Relaxed structures: SrRhGe2Si

In SrRhGe2Si, every Rh atom was replaced by Cu or Pt. Each began in the structure of SrRhGe2Si, and the atoms and the lattice relaxed within its symmetry.

SrRhGe2Si (I4mm), relaxed in N12 (VASP):
{"group": "I4mm", "cell": {"a": 4.337, "c": 9.901}, "sites": [["Ge", "4b", 0, 0.5, 0.2555], ["Rh", "2a", 0, 0, 0.6395], ["Si", "2a", 0, 0, 0.4049], ["Sr", "2a", 0, 0, 0.9992]]}

SrRhGe2Si (I4mm), relaxed in LDA (Quantum ESPRESSO):
{"group": "I4mm", "cell": {"a": 4.35, "c": 9.803}, "sites": [["Ge", "4b", 0, 0.5, 0.2537], ["Rh", "2a", 0, 0, 0.6413], ["Si", "2a", 0, 0, 0.4068], ["Sr", "2a", 0, 0, 0.9991]]}

SrRhGe2Si (I4mm), relaxed in r2SCAN+rVV10 (VASP):
{"group": "I4mm", "cell": {"a": 4.413, "c": 9.93}, "sites": [["Ge", "4b", 0, 0.5, 0.2535], ["Rh", "2a", 0, 0, 0.6416], ["Si", "2a", 0, 0, 0.4066], ["Sr", "2a", 0, 0, 0.9995]]}

SrCuGe2Si (I4mm), relaxed in PBEsol (our DFT code) (doubtful: two programs disagree under PBEsol):
{"group": "I4mm", "cell": {"a": 4.361, "c": 9.852}, "sites": [["Cu", "2a", 0, 0, 0.6367], ["Ge", "4b", 0, 0.5, 0.257], ["Si", "2a", 0, 0, 0.3988], ["Sr", "2a", 0, 0, 0.0051]]}

SrCuGe2Si (I4mm), relaxed in N12 (VASP):
{"group": "I4mm", "cell": {"a": 4.32, "c": 9.859}, "sites": [["Cu", "2a", 0, 0, 0.6342], ["Ge", "4b", 0, 0.5, 0.2586], ["Si", "2a", 0, 0, 0.3976], ["Sr", "2a", 0, 0, 0.0057]]}

SrPtGe2Si (I4mm), relaxed in PBEsol (our DFT code):
{"group": "I4mm", "cell": {"a": 4.44, "c": 9.888}, "sites": [["Ge", "4b", 0, 0.5, 0.2578], ["Pt", "2a", 0, 0, 0.6382], ["Si", "2a", 0, 0, 0.3996], ["Sr", "2a", 0, 0, 0.0011]]}

SrPtGe2Si (I4mm), relaxed in N12 (VASP):
{"group": "I4mm", "cell": {"a": 4.398, "c": 9.859}, "sites": [["Ge", "4b", 0, 0.5, 0.2594], ["Pt", "2a", 0, 0, 0.6362], ["Si", "2a", 0, 0, 0.3984], ["Sr", "2a", 0, 0, 0.0012]]}

SrPtGe2Si (I4mm), relaxed in LDA (Quantum ESPRESSO):
{"group": "I4mm", "cell": {"a": 4.401, "c": 9.792}, "sites": [["Ge", "4b", 0, 0.5, 0.2579], ["Pt", "2a", 0, 0, 0.6383], ["Si", "2a", 0, 0, 0.3995], ["Sr", "2a", 0, 0, 0.001]]}

SrPtGe2Si (I4mm), relaxed in r2SCAN+rVV10 (VASP):
{"group": "I4mm", "cell": {"a": 4.46, "c": 9.916}, "sites": [["Ge", "4b", 0, 0.5, 0.2575], ["Pt", "2a", 0, 0, 0.6386], ["Si", "2a", 0, 0, 0.3996], ["Sr", "2a", 0, 0, 0.0015]]}
